Relaxed structures: NaAgClBr

Films of NaAgClBr with (11-20) faces were cut to different thicknesses. Each has the bulk's composition, and bare surfaces. The in-plane lattice was held at the bulk's, and all atoms relaxed.

The (11-20) surface of NaAgClBr (R3m), 4.1 Å film, relaxed in PBE (GPAW):
8
Lattice="6.9845 -0.0011 0 -2.4583 6.7445 0 0 0 15.0715" pbc="T T F"
Cl 0.648 2.138 6.075
Br 3.359 5.115 6.231
Na -1.181 3.751 7.104
Ag 2.734 2.484 7.252
Ag 1.505 5.856 7.82
Na 0.048 0.379 7.968
Br 4.588 1.743 8.841
Cl -0.581 5.51 8.997

The (11-20) surface of NaAgClBr (R3m), 6.2 Å film, relaxed in PBE (GPAW):
12
Lattice="6.9845 -0.0011 0 -2.4583 6.7445 0 0 0 17.1431" pbc="T T F"
Br 2.818 5.157 6.348
Cl 1.308 1.468 6.606
Na -0.611 3.286 6.565
Ag 3.358 0.081 6.756
Br 4.722 1.932 8.572
Ag 2.388 3.529 8.572
Cl -0.392 4.994 8.572
Na 4.43 6.65 8.572
Ag 3.358 0.081 10.387
Cl 1.308 1.468 10.537
Na -0.611 3.286 10.578
Br 2.818 5.157 10.795

The (11-20) surface of NaAgClBr (R3m), 8.3 Å film, relaxed in PBE (GPAW):
16
Lattice="6.9845 -0.0011 0 -2.4583 6.7445 0 0 0 19.2146" pbc="T T F"
Br 3.079 5.434 6.139
Cl 1.331 1.583 6.547
Na -0.979 3.041 6.667
Ag 0.89 6.741 6.802
Ag 2.414 3.618 8.062
Na -2.309 6.709 8.443
Cl -0.215 4.833 8.459
Br 4.452 1.76 8.742
Br 3.223 5.133 10.473
Cl 1.014 1.46 10.756
Na -1.08 3.337 10.772
Ag 3.643 0.246 11.153
Ag 2.119 3.369 12.412
Na -2.208 6.413 12.547
Cl 0.102 4.956 12.667
Br 4.308 2.061 13.075
